Relaxed structures: TlNaF2

Films of TlNaF2 with (11-20) faces were cut to different thicknesses. Each has the bulk's composition, and bare surfaces. Indices refer to the conventional cell of the ordered crystal (R-3m). The in-plane lattice was held at the bulk's, and all atoms relaxed.

The (11-20) surface of TlNaF2 (R-3m), 3.5 Å film, relaxed in PBEsol (VASP):
8
Lattice="6.4742 -0.0051 0 -1.8798 5.7502 0 0 0 14.744" pbc="T T F"
Tl 3.237 -0.003 6.202
F 1.021 1.702 6.89
Na -0.94 2.875 6.929
F 3.574 4.043 6.89
Na 0 0 7.815
F 4.514 1.168 7.854
F 0.081 4.577 7.854
Tl 2.297 2.873 8.542

The (11-20) surface of TlNaF2 (R-3m), 5.2 Å film, relaxed in PBEsol (VASP):
12
Lattice="6.4742 -0.0051 0 -1.8798 5.7502 0 0 0 16.488" pbc="T T F"
Tl 3.237 -0.003 6.359
F 0.817 1.485 6.624
F 3.777 4.26 6.624
Na -0.94 2.875 6.735
Na 0 0 8.244
F 4.523 1.293 8.244
Tl 2.297 2.873 8.244
F 0.071 4.453 8.244
Na -0.94 2.875 9.753
F 0.817 1.485 9.864
F 3.777 4.26 9.864
Tl 3.237 -0.003 10.129

The (11-20) surface of TlNaF2 (R-3m), 7.0 Å film, relaxed in PBEsol (VASP):
16
Lattice="6.4742 -0.0051 0 -1.8798 5.7502 0 0 0 18.232" pbc="T T F"
Tl 3.237 -0.003 5.93
F 0.98 1.641 6.467
Na -0.94 2.875 6.524
F 3.615 4.104 6.467
Na 0 0 7.552
F 4.552 1.21 7.605
F 0.042 4.535 7.605
Tl 2.297 2.873 8.144
Tl 3.237 -0.003 10.088
F 0.982 1.66 10.627
F 3.613 4.085 10.627
Na -0.94 2.875 10.68
Na 0 0 11.708
F 4.555 1.229 11.765
F 0.04 4.516 11.765
Tl 2.297 2.873 12.302
